Relaxed structures: La3AlO

In La3AlO, every Al atom was replaced by Sc, Ga or In. Each began in the structure of La3AlO, and the atoms and the lattice relaxed within its symmetry.

La3AlO (Pm-3m), relaxed in LDA (VASP):
{"group": "Pm-3m", "cell": {"a": 4.927}, "sites": [["Al", "1a", 0, 0, 0], ["La", "3c", 0, 0.5, 0.5], ["O", "1b", 0.5, 0.5, 0.5]]}

La3ScO (Pm-3m), relaxed in LDA (VASP):
{"group": "Pm-3m", "cell": {"a": 4.981}, "sites": [["La", "3c", 0, 0.5, 0.5], ["O", "1b", 0.5, 0.5, 0.5], ["Sc", "1a", 0, 0, 0]]}

La3GaO (Pm-3m), relaxed in LDA (VASP):
{"group": "Pm-3m", "cell": {"a": 4.896}, "sites": [["Ga", "1a", 0, 0, 0], ["La", "3c", 0, 0.5, 0.5], ["O", "1b", 0.5, 0.5, 0.5]]}

La3InO (Pm-3m), relaxed in LDA (VASP):
{"group": "Pm-3m", "cell": {"a": 4.965}, "sites": [["In", "1a", 0, 0, 0], ["La", "3c", 0, 0.5, 0.5], ["O", "1b", 0.5, 0.5, 0.5]]}

La3GaO (Pm-3m), held on the lattice of La3AlO, relaxed in r2SCAN (VASP):
{"group": "Pm-3m", "cell": {"a": 5.035}, "sites": [["Ga", "1a", 0, 0, 0], ["La", "3c", 0, 0.5, 0.5], ["O", "1b", 0.5, 0.5, 0.5]]}

La3GaO (Pm-3m), held on the lattice of La3AlO, relaxed in PBEsol (Quantum ESPRESSO):
{"group": "Pm-3m", "cell": {"a": 4.971}, "sites": [["Ga", "1a", 0, 0, 0], ["La", "3c", 0, 0.5, 0.5], ["O", "1b", 0.5, 0.5, 0.5]]}

La3GaO (Pm-3m), held on the lattice of La3AlO, relaxed in LDA (VASP):
{"group": "Pm-3m", "cell": {"a": 4.927}, "sites": [["Ga", "1a", 0, 0, 0], ["La", "3c", 0, 0.5, 0.5], ["O", "1b", 0.5, 0.5, 0.5]]}
